Magnetic moments of TmNi4Al8 (I4/mmm)

The starting structure is that of YCu4Al8 (I4/mmm), with Y replaced by Tm, and Cu replaced by Ni.

VASP relaxed the atoms and the lattice in PBE, with PBE PAW potentials (Al, Ni_pv, Tm_3), a 520 eV cutoff, Gaussian smearing of 0.1 eV and 6×6×6 k-points along the computed cell's own vectors. The spins are collinear and spin–orbit coupling is left out, so no moment has an orbital part. An atom's moment is the part within a sphere round it, so the atoms' moments needn't add up to the cell's.

Computing times, on virtual CPUs of a shared Intel Xeon server
Method | k-points | Work | Runs | Total CPU time
PBE (VASP) | 6×6×6 | 1 cell of 13 atoms, relaxed | 6 | 4.1 h
A total includes any relaxation, mostly from another method's geometry, and further runs for band edges, spin states, other properties or references, whose cells and meshes can differ.

The 4f electrons of Tm are frozen in the core, as in Tm³⁺, so no computed moment includes theirs. By Hund's rules the free ion has 7 μB, from spin and orbit together, and a crystal's field can lower that. The PBE formation energy is against the pure elements, each relaxed by the same method, and has no fitted corrections. In a test on known compounds, such values lay typically 0.05 eV per atom from measured enthalpies, and over 0.18 in one case of ten. It doesn't show whether the crystal is stable against other compounds.

The crystal is tetragonal (I4/mmm). Its 13-atom cell in JSON:
{"lattice_angstrom": [[-4.2819, 4.2819, 2.5405], [4.2819, -4.2819, 2.5405], [4.2819, 4.2819, -2.5405]], "species": ["Al", "Al", "Al", "Al", "Al", "Al", "Al", "Al", "Ni", "Ni", "Ni", "Ni", "Tm"], "fractional": [[0.6567, 0.0, 0.6567], [0.0, 0.3433, 0.3433], [0.0, 0.6567, 0.6567], [0.3433, 0.0, 0.3433], [0.7213, 0.5, 0.2213], [0.5, 0.2787, 0.7787], [0.5, 0.7213, 0.2213], [0.2787, 0.5, 0.7787], [0.0, 0.5, 0.0], [0.5, 0.5, 0.5], [0.0, 0.0, 0.5], [0.5, 0.0, 0.0], [0.0, 0.0, 0.0]]}

Spin moments in μB, without the 4f electrons of Tm, in the same order of atoms:
PBE: 0.00 0.00 0.00 0.00 0.00 0.00 0.00 0.00 0.00 0.00 0.00 0.00 0.00

Property | Method and value
Net spin moment of the 13-atom cell, without the 4f electrons of Tm | PBE gives 0.00 μB
Formation energy | PBE gives −0.589 eV/atom
Volume | PBE gives 14.33 Å³ per atom

In PBE the state given has no atom with a moment of 0.1 μB or more, and no gap or one of under 0.1 eV. Its spins started with sizes of 1.5 μB on Ni. The crystal was first relaxed from a start with parallel spins, and two other patterns of signs were then tried at that geometry. Both ended with much the same moments as the first. An order that wasn't tried may lie lower. The relaxation kept the symmetry of the atoms and their starting spins. Any distortions of under 0.02 Å were then averaged out.